Relaxed structures: Pd2AuIn

In Pd2AuIn, one Au atom in 8 was replaced by Ni, Zn or Cd. All runs used one cell of 32 atoms, in which the atoms and the lattice relaxed.

Ni substituting for Au in Pd2AuIn (P4/mmm), 1 in 8, relaxed in r2SCAN:
{"group": "I4/mmm", "cell": {"a": 8.253, "c": 15.436}, "sites": [["Au", "2b", 0, 0, 0.5], ["Au", "4c", 0, 0.5, 0], ["Au", "4d", 0, 0.5, 0.25], ["Au", "4e", 0, 0, 0.2508], ["In", "8f", 0.25, 0.25, 0.25], ["In", "8h", 0.244, 0.244, 0], ["Ni", "2a", 0, 0, 0], ["Pd", "16n", 0, 0.2453, 0.123], ["Pd", "16n", 0, 0.2506, 0.3759]]}

Ni substituting for Au in Pd2AuIn (P4/mmm), 1 in 8, relaxed in PBEsol:
{"group": "I4/mmm", "cell": {"a": 8.19, "c": 15.332}, "sites": [["Au", "2b", 0, 0, 0.5], ["Au", "4c", 0, 0.5, 0], ["Au", "4d", 0, 0.5, 0.25], ["Au", "4e", 0, 0, 0.2509], ["In", "8f", 0.25, 0.25, 0.25], ["In", "8h", 0.2443, 0.2443, 0], ["Ni", "2a", 0, 0, 0], ["Pd", "16n", 0, 0.2456, 0.1233], ["Pd", "16n", 0, 0.2506, 0.3759]]}

Ni substituting for Au in Pd2AuIn (P4/mmm), 1 in 8, relaxed in HSE06:
{"group": "I4/mmm", "cell": {"a": 8.282, "c": 15.359}, "sites": [["Au", "2b", 0, 0, 0.5], ["Au", "4c", 0, 0.5, 0], ["Au", "4d", 0, 0.5, 0.25], ["Au", "4e", 0, 0, 0.2507], ["In", "8f", 0.25, 0.25, 0.25], ["In", "8h", 0.2433, 0.2433, 0], ["Ni", "2a", 0, 0, 0], ["Pd", "16n", 0, 0.2459, 0.1234], ["Pd", "16n", 0, 0.2505, 0.376]]}

Zn substituting for Au in Pd2AuIn (P4/mmm), 1 in 8, relaxed in r2SCAN:
{"group": "I4/mmm", "cell": {"a": 8.295, "c": 15.349}, "sites": [["Au", "2b", 0, 0, 0.5], ["Au", "4c", 0, 0.5, 0], ["Au", "4d", 0, 0.5, 0.25], ["Au", "4e", 0, 0, 0.2487], ["In", "8f", 0.25, 0.25, 0.25], ["In", "8h", 0.2467, 0.2467, 0.5], ["Pd", "16n", 0, 0.2448, 0.1204], ["Pd", "16n", 0, 0.2507, 0.3741], ["Zn", "2a", 0, 0, 0]]}

Zn substituting for Au in Pd2AuIn (P4/mmm), 1 in 8, relaxed in PBEsol:
{"group": "I4/mmm", "cell": {"a": 8.218, "c": 15.295}, "sites": [["Au", "2b", 0, 0, 0.5], ["Au", "4c", 0, 0.5, 0], ["Au", "4d", 0, 0.5, 0.25], ["Au", "4e", 0, 0, 0.2488], ["In", "8f", 0.25, 0.25, 0.25], ["In", "8h", 0.247, 0.247, 0.5], ["Pd", "16n", 0, 0.2454, 0.121], ["Pd", "16n", 0, 0.2506, 0.3742], ["Zn", "2a", 0, 0, 0]]}

Zn substituting for Au in Pd2AuIn (P4/mmm), 1 in 8, relaxed in HSE06:
{"group": "I4/mmm", "cell": {"a": 8.327, "c": 15.274}, "sites": [["Au", "2b", 0, 0, 0.5], ["Au", "4c", 0, 0.5, 0], ["Au", "4d", 0, 0.5, 0.25], ["Au", "4e", 0, 0, 0.2487], ["In", "8f", 0.25, 0.25, 0.25], ["In", "8h", 0.246, 0.246, 0.5], ["Pd", "16n", 0, 0.2451, 0.1205], ["Pd", "16n", 0, 0.2506, 0.374], ["Zn", "2a", 0, 0, 0]]}

Cd substituting for Au in Pd2AuIn (P4/mmm), 1 in 8, relaxed in r2SCAN:
{"group": "I4/mmm", "cell": {"a": 8.322, "c": 15.406}, "sites": [["Au", "2b", 0, 0, 0.5], ["Au", "4c", 0, 0.5, 0], ["Au", "4d", 0, 0.5, 0.25], ["Au", "4e", 0, 0, 0.2482], ["Cd", "2a", 0, 0, 0], ["In", "8f", 0.25, 0.25, 0.25], ["In", "8h", 0.2446, 0.2446, 0.5], ["Pd", "16n", 0, 0.2499, 0.1232], ["Pd", "16n", 0, 0.25, 0.3737]]}

Cd substituting for Au in Pd2AuIn (P4/mmm), 1 in 8, relaxed in PBEsol:
{"group": "I4/mmm", "cell": {"a": 8.241, "c": 15.355}, "sites": [["Au", "2b", 0, 0, 0.5], ["Au", "4c", 0, 0.5, 0], ["Au", "4d", 0, 0.5, 0.25], ["Au", "4e", 0, 0, 0.2485], ["Cd", "2a", 0, 0, 0], ["In", "8f", 0.25, 0.25, 0.25], ["In", "8h", 0.2451, 0.2451, 0.5], ["Pd", "16n", 0, 0.25, 0.3739], ["Pd", "16n", 0, 0.2501, 0.1235]]}

Cd substituting for Au in Pd2AuIn (P4/mmm), 1 in 8, relaxed in HSE06:
{"group": "I4/mmm", "cell": {"a": 8.353, "c": 15.326}, "sites": [["Au", "2b", 0, 0, 0.5], ["Au", "4c", 0, 0.5, 0], ["Au", "4d", 0, 0.5, 0.25], ["Au", "4e", 0, 0, 0.2483], ["Cd", "2a", 0, 0, 0], ["In", "8f", 0.25, 0.25, 0.25], ["In", "8h", 0.2442, 0.2442, 0.5], ["Pd", "16n", 0, 0.2498, 0.1232], ["Pd", "16n", 0, 0.25, 0.3738]]}
